Zr2InMg (P4/mmm)

This crystal was built from Zr2InAl (P4/mmm) by replacing Al by Mg.

We optimised the atoms and lattice with plane-wave r2SCAN, keeping the symmetry. For comparison we relaxed it with the hybrid HSE06.

Computing times, on virtual CPUs of a shared AMD EPYC server
Method | k-points | One run
r2SCAN | 12×12×4 | 27 s on 1 CPU
r2SCAN+SOC | 12×12×4 | 54 s on 1 CPU
HSE06 | 10×10×3 | 38 s on 2 CPUs
One run is the wall time to compute the 4-atom cell from scratch, at fixed geometry with those k-points, plus any analysis of its bands, orbitals and charges, which differs between methods.

The plasma energy is the unscreened one, from the bands' slopes on the Fermi surface, which was sampled on a fine grid of its own, and not on the k-mesh. It is not the plasmon's energy, which is shifted by transitions between bands. Among metals that have been measured, Drude fits to optical data mostly come within 10% of such values for simple and noble metals. They are up to about 40% lower for transition metals and their compounds, and lower still for strongly correlated ones. The mean over directions is a root mean square, and can be far from the value in any one direction: here the values in the basal plane and along c differ by a factor of up to 1.7. The resistivity is only the part that phonons cause in a perfect, ordered crystal, by the Boltzmann equation with harmonic phonons and no thermal expansion. In tests, half of 74 compounds measured 1.1 to 2 times r2SCAN's value, or 1.2 to 2.1 times PBEsol's, in part from their defects. A quarter measured more, carbides often several times as much, and a few about a third less than was computed. The mean over directions is the inverse of the mean conductivity, and is near a polycrystal's value. HSE06 tends to make a metal's bands too wide and its moments too large, so a GGA is often nearer to measurement.

Property | Method and value
Formation energy (eV/atom) | r2SCAN gives −0.178, HSE06 gives −0.142
Volume per atom (Å³) | r2SCAN gives 22.23, HSE06 gives 22.23
Resistivity from phonons at 300 K (mean over directions), in μΩ cm | r2SCAN gives 33.1
Drude plasma energy (mean over directions), in eV | r2SCAN gives 4.06

It has no band gap in r2SCAN, and the states at the Fermi level are mainly Zr d. It has none in HSE06 either.

At 0 K, r2SCAN finds no imaginary vibration in a supercell of 128 atoms.

Tetragonal, P4/mmm (No. 123), with a = 3.135 Å, c = 9.049 Å
Mg 1d (1/2, 1/2, 1/2)
Zr 2g (0, 0, 0.242)
In 1c (1/2, 1/2, 0)